Relaxed structures: GdCrO3

In GdCrO3, one O atom in 24 (4-fold site) was replaced by N, F or Cl. All runs used one cell of 40 atoms, in which the atoms and the lattice relaxed.

GdCrO3 (Pnma), spin-polarized, not the ground state, relaxed in PBEsol:
{"group": "Pnma", "cell": {"a": 5.521, "b": 7.555, "c": 5.265}, "sites": [["Cr", "4a", 0, 0, 0], ["Gd", "4c", 0.0634, 0.25, 0.4833], ["O", "4c", 0.0304, 0.75, 0.0991], ["O", "8d", 0.2008, 0.5511, 0.6971]]}

GdCrO3 (Pnma), spin-polarized, not the ground state, relaxed in r2SCAN:
{"group": "Pnma", "cell": {"a": 5.54, "b": 7.613, "c": 5.314}, "sites": [["Cr", "4a", 0, 0, 0], ["Gd", "4c", 0.0607, 0.25, 0.4846], ["O", "4c", 0.0302, 0.75, 0.098], ["O", "8d", 0.2014, 0.5508, 0.6984]]}

N substituting for O (4-fold site) in GdCrO3 (Pnma), 1 in 24, spin-polarized, not the ground state, relaxed in PBEsol:
40
Lattice="-5.5163 0 -5.26 5.5195 0 -5.2633 0.0016 -7.5433 -5.2616" pbc="T T T"
O -1.105 -7.173 -14.188
Gd 0.335 -5.657 -13.236
O -0.176 -5.657 -11.044
Cr 0.005 -3.771 -10.535
Gd -2.411 -5.657 -10.438
Gd 3.109 -5.657 -10.408
O 0.167 -1.887 -10.014
O -3.852 -7.181 -9.494
O 1.649 -7.167 -9.488
O -3.852 -4.134 -9.494
O 1.649 -4.148 -9.488
O -1.093 -7.178 -8.929
O -1.093 -4.137 -8.929
O 4.412 -4.142 -8.928
O -2.602 -1.896 -8.389
O 2.916 -1.876 -8.391
Gd 0.339 -5.657 -7.968
Cr -2.75 -7.446 -7.879
Cr -2.75 -3.869 -7.879
Cr 2.755 -3.758 -7.895
Cr -2.762 -0.014 -7.893
Gd -0.354 -1.889 -7.812
N -2.871 -5.657 -7.409
O 2.588 -5.657 -7.382
O -4.407 -3.401 -6.864
O 1.105 -3.388 -6.855
O 1.111 -0.37 -6.865
O -1.642 -3.385 -6.306
O 3.866 -3.39 -6.299
O -1.652 -0.382 -6.298
O 3.876 -0.387 -6.308
O -0.16 -5.657 -5.764
Cr -0.001 -3.77 -5.261
Gd -3.104 -1.885 -5.337
Gd 2.414 -1.887 -5.339
Cr 0.003 -0.001 -5.273
Cr 5.517 -0.002 -5.263
O 0.166 -1.885 -4.752
Gd -0.356 -1.882 -2.55
O 1.103 -0.383 -1.594

N substituting for O (4-fold site) in GdCrO3 (Pnma), 1 in 24, spin-polarized, not the ground state, relaxed in r2SCAN:
40
Lattice="-5.5391 0 -5.3195 5.5324 0 -5.3126 -0.0033 -7.5986 -5.3161" pbc="T T T"
O -1.126 -7.222 -14.342
Gd 0.308 -5.699 -13.38
O -0.172 -5.699 -11.16
Gd -2.44 -5.699 -10.561
Cr -0.004 -3.798 -10.643
Gd 3.097 -5.699 -10.502
O 0.158 -1.9 -10.121
O -3.883 -7.221 -9.584
O 1.64 -7.225 -9.575
O -3.883 -4.177 -9.584
O 1.64 -4.173 -9.575
O -1.112 -7.232 -9.034
O -1.112 -4.166 -9.034
O 4.413 -4.176 -9.023
O -2.615 -1.913 -8.479
O 2.92 -1.886 -8.476
Cr -2.775 -7.506 -7.963
Gd 0.314 -5.699 -8.044
Cr -2.775 -3.892 -7.963
Cr 2.756 -3.785 -7.971
Cr -2.78 -0.014 -7.974
Gd -0.35 -1.908 -7.899
N -2.849 -5.699 -7.485
O 2.586 -5.699 -7.462
O -4.424 -3.426 -6.937
O 1.105 -3.415 -6.916
O 1.112 -0.373 -6.934
O -1.652 -3.41 -6.376
O 3.876 -3.419 -6.369
O -1.66 -0.38 -6.372
O 3.884 -0.389 -6.372
O -0.166 -5.699 -5.82
Gd -3.103 -1.898 -5.388
Gd 2.433 -1.902 -5.384
Cr -0.008 -3.797 -5.317
Cr 0 -0.001 -5.327
Cr 5.528 -0.002 -5.314
O 0.161 -1.899 -4.805
Gd -0.347 -1.891 -2.583
O 1.108 -0.385 -1.6

F substituting for O (4-fold site) in GdCrO3 (Pnma), 1 in 24, spin-polarized, not the ground state, relaxed in PBEsol:
40
Lattice="-5.5362 0 -5.2841 5.5214 0 -5.2687 -0.0074 -7.562 -5.2764" pbc="T T T"
O -1.142 -7.163 -14.235
Gd 0.295 -5.671 -13.298
O -0.164 -5.671 -11.083
Gd -2.416 -5.671 -10.507
Cr -0.021 -3.781 -10.544
Gd 3.139 -5.671 -10.336
O 0.149 -1.887 -10.026
O 1.631 -7.184 -9.503
O -3.897 -7.147 -9.491
O -3.897 -4.196 -9.491
O 1.631 -4.159 -9.503
O -1.146 -7.162 -8.956
O -1.146 -4.181 -8.956
O 4.394 -4.18 -8.951
O -2.605 -1.881 -8.457
O 2.924 -1.9 -8.449
Gd 0.355 -5.671 -8.017
Cr 2.746 -3.774 -7.9
Cr -2.772 -3.696 -7.945
Cr 2.756 -0.085 -7.937
Cr -2.783 -0.007 -7.908
Gd -0.355 -1.88 -7.818
F -2.903 -5.671 -7.371
O 2.604 -5.671 -7.422
O -4.42 -3.416 -6.889
O 1.11 -3.385 -6.867
O 1.109 -0.365 -6.881
O -1.668 -3.406 -6.33
O 3.865 -3.396 -6.309
O -1.664 -0.385 -6.317
O 3.861 -0.375 -6.322
O -0.18 -5.671 -5.814
Gd -3.135 -1.906 -5.383
Gd 2.394 -1.875 -5.376
Cr 0 -7.561 -5.283
Cr 0 -3.782 -5.283
Cr -0.013 0 -5.268
O 0.157 -1.894 -4.75
Gd -0.347 -1.901 -2.542
O 1.117 -0.396 -1.591

F substituting for O (4-fold site) in GdCrO3 (Pnma), 1 in 24, spin-polarized, not the ground state, relaxed in r2SCAN:
40
Lattice="-5.5547 0 -5.326 5.5435 0 -5.3143 -0.0056 -7.6939 -5.3201" pbc="T T T"
O -1.145 -7.257 -14.367
Gd 0.29 -5.77 -13.41
O -0.162 -5.77 -11.183
Cr -0.014 -7.693 -10.637
Gd -2.44 -5.77 -10.573
Cr -0.014 -3.848 -10.637
Gd 3.127 -5.77 -10.439
O 0.167 -1.92 -10.105
O -3.921 -7.252 -9.568
O 1.64 -7.287 -9.578
O -3.921 -4.289 -9.568
O 1.64 -4.254 -9.578
O -1.138 -7.275 -9.043
O -1.138 -4.266 -9.043
O 4.41 -4.284 -9.041
O 2.956 -1.983 -8.533
O -2.593 -1.864 -8.539
Gd 0.336 -5.77 -8.079
Cr 2.763 -7.689 -7.972
Cr 2.763 -3.852 -7.972
Cr -2.783 -3.759 -8.007
Cr 2.766 -0.088 -8.001
Gd -0.338 -1.918 -7.885
O 2.594 -5.77 -7.454
F -2.929 -5.77 -7.415
O -4.443 -3.455 -6.928
O 1.112 -3.44 -6.918
O 1.106 -0.392 -6.922
O -1.658 -3.441 -6.379
O 3.887 -3.45 -6.369
O -1.662 -0.397 -6.375
O 3.891 -0.406 -6.374
O -0.204 -5.77 -5.869
Gd -3.116 -1.937 -5.422
Gd 2.433 -1.91 -5.416
Cr -0.002 -7.692 -5.328
Cr -0.002 -3.849 -5.328
O 0.172 -1.927 -4.785
Gd -0.332 -1.929 -2.565
O 1.118 -0.407 -1.598

Cl substituting for O (4-fold site) in GdCrO3 (Pnma), 1 in 24, spin-polarized, not the ground state, relaxed in PBEsol:
40
Lattice="-5.5426 0 -5.3417 5.4966 0 -5.2935 -0.023 -7.6876 -5.3176" pbc="T T T"
O -1.16 -7.319 -14.31
Gd 0.236 -5.766 -13.411
O -0.215 -5.766 -11.189
Gd -2.461 -5.766 -10.614
Cr -0.051 -3.838 -10.642
Gd 3.116 -5.766 -10.11
O 0.118 -1.926 -10.119
O -3.926 -7.3 -9.596
O -3.926 -4.231 -9.596
O 1.565 -7.302 -9.541
O 1.565 -4.229 -9.541
O -1.167 -7.318 -9.076
O -1.167 -4.213 -9.076
O 4.383 -4.212 -8.968
O -2.63 -1.846 -8.568
O 2.89 -1.997 -8.544
Cr -2.799 -3.654 -8.061
Gd 0.263 -5.766 -8.049
Cr 2.721 -0.189 -8.037
Cr -2.825 -0.018 -7.959
Cr 2.695 -3.826 -7.935
Gd -0.365 -1.9 -7.897
O 2.557 -5.766 -7.509
Cl -2.726 -5.766 -7.351
O -4.417 -3.399 -6.955
O 1.071 -3.445 -6.916
O 1.103 -0.444 -6.931
O 3.825 -3.476 -6.353
O -1.644 -3.328 -6.441
O 3.875 -0.515 -6.417
O -1.695 -0.368 -6.377
O -0.204 -5.766 -5.795
Gd -3.142 -1.919 -5.455
Gd 2.378 -1.925 -5.431
Cr -0.03 -3.823 -5.332
Cr -0.028 -0.005 -5.324
Cr 5.49 -0.021 -5.308
O 0.141 -1.918 -4.801
Gd -0.342 -1.944 -2.579
O 1.094 -0.399 -1.599

Cl substituting for O (4-fold site) in GdCrO3 (Pnma), 1 in 24, spin-polarized, not the ground state, relaxed in r2SCAN:
40
Lattice="-5.5639 0 -5.3747 5.5233 0 -5.332 -0.0203 -7.8351 -5.3534" pbc="T T T"
O -1.18 -7.406 -14.439
Gd 0.195 -5.876 -13.503
O -0.216 -5.876 -11.265
Cr -0.042 -3.907 -10.709
Gd -2.49 -5.876 -10.646
Gd 3.103 -5.876 -10.26
O 0.141 -1.959 -10.172
O -3.959 -7.425 -9.651
O -3.959 -4.328 -9.651
O 1.578 -7.406 -9.597
O 1.578 -4.347 -9.597
O -1.158 -7.459 -9.142
O -1.158 -4.294 -9.142
O 4.384 -4.347 -9.064
O 2.931 -2.096 -8.615
O -2.613 -1.822 -8.636
Gd 0.254 -5.876 -8.116
Cr -2.811 -3.7 -8.092
Cr 2.733 -0.218 -8.071
Cr 2.718 -7.832 -7.996
Cr 2.718 -3.921 -7.996
Gd -0.346 -1.947 -7.941
Cl -2.76 -5.876 -7.491
O 2.559 -5.876 -7.516
O 1.085 -3.505 -6.955
O -4.439 -3.437 -6.971
O 1.104 -0.481 -6.95
O -1.64 -3.383 -6.465
O 3.86 -3.531 -6.41
O 3.904 -0.535 -6.443
O -1.683 -0.387 -6.431
O -0.213 -5.876 -5.858
Gd 2.421 -1.971 -5.458
Gd -3.123 -1.946 -5.479
Cr -0.024 -3.898 -5.369
Cr -0.022 -0.011 -5.355
Cr 5.52 -0.019 -5.347
O 0.161 -1.959 -4.818
Gd -0.326 -1.97 -2.588
O 1.105 -0.412 -1.602
